Relaxed structures: BaCuF4

In BaCuF4, every Cu atom was replaced by Mn, Ni or Zn. Each began in the structure of BaCuF4, and the atoms and the lattice relaxed within its symmetry.

BaNiF4 (Cmc21), spin-polarized, relaxed in PBE (VASP):
{"group": "Cmc2_1", "cell": {"a": 4.2, "b": 14.755, "c": 5.88}, "sites": [["Ba", "4a", 0, 0.1467, 0.0128], ["F", "4a", 0, 0.0782, 0.4574], ["F", "4a", 0, 0.3015, 0.7775], ["F", "4a", 0, 0.3369, 0.2439], ["F", "4a", 0, 0.4706, 0.646], ["Ni", "4a", 0, 0.4137, 0.9694]]}

BaZnF4 (Cmc21), relaxed in PBE (VASP):
{"group": "Cmc2_1", "cell": {"a": 4.228, "b": 14.931, "c": 5.949}, "sites": [["Ba", "4a", 0, 0.1509, 0.0176], ["F", "4a", 0, 0.0786, 0.4519], ["F", "4a", 0, 0.3012, 0.7785], ["F", "4a", 0, 0.3358, 0.2473], ["F", "4a", 0, 0.468, 0.6383], ["Zn", "4a", 0, 0.4147, 0.9734]]}
